Relaxed structures: Ti2ZnSn

One point defect at a time was put into Ti2ZnSn: Ti vacancy; Zn vacancy; Sn vacancy. The perfect cell has 32 atoms. Its lattice was held, and the atoms relaxed.

A neutral Ti vacancy in Ti2ZnSn (P4/mmm), 32-atom cell, relaxed in r2SCAN:
{"group": "Fmmm", "cell": {"a": 8.307, "b": 16.207, "c": 16.207}, "sites": [["Sn", "16k", 0.25, 0.1255, 0.25], ["Sn", "16o", 0.2464, 0.1224, 0], ["Ti", "4b", 0, 0, 0.5], ["Ti", "8c", 0, 0.25, 0.25], ["Ti", "8h", 0, 0.2483, 0], ["Ti", "8i", 0, 0, 0.2492], ["Ti", "16m", 0, 0.1236, 0.1238], ["Ti", "16m", 0, 0.1243, 0.3773], ["Zn", "16j", 0.25, 0.25, 0.1243], ["Zn", "16n", 0.2484, 0, 0.1255]]}

A neutral Ti vacancy in Ti2ZnSn (P4/mmm), 32-atom cell, relaxed in PBEsol:
{"group": "Fmmm", "cell": {"a": 8.233, "b": 16.074, "c": 16.074}, "sites": [["Sn", "16k", 0.25, 0.1255, 0.25], ["Sn", "16o", 0.2459, 0.122, 0.5], ["Ti", "4a", 0, 0, 0], ["Ti", "8c", 0, 0.25, 0.25], ["Ti", "8h", 0, 0.2483, 0.5], ["Ti", "8i", 0, 0, 0.2507], ["Ti", "16m", 0, 0.1235, 0.3762], ["Ti", "16m", 0, 0.1244, 0.1225], ["Zn", "16j", 0.25, 0.25, 0.1242], ["Zn", "16n", 0.2482, 0, 0.3745]]}

A neutral Zn vacancy in Ti2ZnSn (P4/mmm), 32-atom cell, relaxed in r2SCAN:
{"group": "I4/mmm", "cell": {"a": 11.46, "c": 8.307}, "sites": [["Sn", "8i", 0, 0.2465, 0], ["Sn", "8j", 0, 0.2496, 0.5], ["Ti", "16k", 0.1249, 0.3751, 0.25], ["Ti", "16m", 0.1258, 0.1258, 0.2486], ["Zn", "2b", 0, 0, 0.5], ["Zn", "4c", 0, 0.5, 0], ["Zn", "8h", 0.2496, 0.2496, 0.5]]}

A neutral Zn vacancy in Ti2ZnSn (P4/mmm), 32-atom cell, relaxed in PBEsol:
{"group": "I4/mmm", "cell": {"a": 11.366, "c": 8.233}, "sites": [["Sn", "8i", 0, 0.2463, 0], ["Sn", "8j", 0, 0.2495, 0.5], ["Ti", "16k", 0.1249, 0.3751, 0.25], ["Ti", "16m", 0.1255, 0.1255, 0.2484], ["Zn", "2b", 0, 0, 0.5], ["Zn", "4c", 0, 0.5, 0], ["Zn", "8h", 0.2495, 0.2495, 0.5]]}

A neutral Sn vacancy in Ti2ZnSn (P4/mmm), 32-atom cell, relaxed in r2SCAN:
{"group": "I4/mmm", "cell": {"a": 11.46, "c": 8.307}, "sites": [["Sn", "2b", 0, 0, 0.5], ["Sn", "4c", 0, 0.5, 0], ["Sn", "8h", 0.2476, 0.2476, 0.5], ["Ti", "16k", 0.1255, 0.3745, 0.25], ["Ti", "16m", 0.1236, 0.1236, 0.2414], ["Zn", "8i", 0, 0.2457, 0], ["Zn", "8j", 0, 0.2481, 0.5]]}

A neutral Sn vacancy in Ti2ZnSn (P4/mmm), 32-atom cell, relaxed in PBEsol:
{"group": "I4/mmm", "cell": {"a": 11.366, "c": 8.233}, "sites": [["Sn", "2b", 0, 0, 0.5], ["Sn", "4c", 0, 0.5, 0], ["Sn", "8h", 0.2467, 0.2467, 0.5], ["Ti", "16k", 0.1256, 0.3744, 0.25], ["Ti", "16m", 0.1228, 0.1228, 0.2389], ["Zn", "8i", 0, 0.2466, 0], ["Zn", "8j", 0, 0.2475, 0.5]]}
